Relaxed structures: Ga

In pure Ga, every Ga atom was replaced by Al, In or Sn. Each began in the structure of Ga, and the atoms and the lattice relaxed within its symmetry.

Ga (Cmce), relaxed in PBEsol (VASP):
{"group": "Cmce", "cell": {"a": 4.524, "b": 7.576, "c": 4.446}, "sites": [["Ga", "8f", 0, 0.1559, 0.9159]]}

Ga (Cmce), relaxed in WC (SIESTA):
{"group": "Cmce", "cell": {"a": 4.585, "b": 7.628, "c": 4.479}, "sites": [["Ga", "8f", 0, 0.1562, 0.9153]]}

Al (Fmmm), unstable to distortion according to a learned potential, relaxed in PBEsol (VASP):
{"group": "Fmmm", "cell": {"a": 3.925, "b": 3.954, "c": 9.403}, "sites": [["Al", "8i", 0, 0, 0.1423]]}

Al (Fmmm), unstable to distortion according to a learned potential, relaxed in PBE (Quantum ESPRESSO):
{"group": "Fmmm", "cell": {"a": 3.955, "b": 3.983, "c": 9.448}, "sites": [["Al", "8i", 0, 0, 0.1425]]}

Al (Fmmm), unstable to distortion according to a learned potential, relaxed in WC (SIESTA):
{"group": "Fmmm", "cell": {"a": 3.936, "b": 3.96, "c": 9.42}, "sites": [["Al", "8i", 0, 0, 0.1424]]}

In (Cmce), relaxed in PBEsol (VASP):
{"group": "Cmce", "cell": {"a": 5.165, "b": 8.699, "c": 5.044}, "sites": [["In", "8f", 0, 0.156, 0.9169]]}

In (Cmce), relaxed in PBE (Quantum ESPRESSO):
{"group": "Cmce", "cell": {"a": 5.253, "b": 8.851, "c": 5.128}, "sites": [["In", "8f", 0, 0.1561, 0.9182]]}

In (Cmce), relaxed in WC (SIESTA):
{"group": "Cmce", "cell": {"a": 5.181, "b": 8.742, "c": 5.07}, "sites": [["In", "8f", 0, 0.156, 0.9164]]}

Sn (Cmce), unstable to distortion according to a learned potential, relaxed in PBEsol (VASP):
{"group": "Cmce", "cell": {"a": 5.446, "b": 9.879, "c": 4.431}, "sites": [["Sn", "8f", 0, 0.1473, 0.0968]]}

Sn (Cmce), unstable to distortion according to a learned potential, relaxed in PBE (Quantum ESPRESSO):
{"group": "Cmce", "cell": {"a": 5.543, "b": 9.891, "c": 4.62}, "sites": [["Sn", "8f", 0, 0.1497, 0.0999]]}

Sn (Cmce), unstable to distortion according to a learned potential, relaxed in WC (SIESTA):
{"group": "Cmce", "cell": {"a": 5.516, "b": 9.889, "c": 4.449}, "sites": [["Sn", "8f", 0, 0.1464, 0.1025]]}
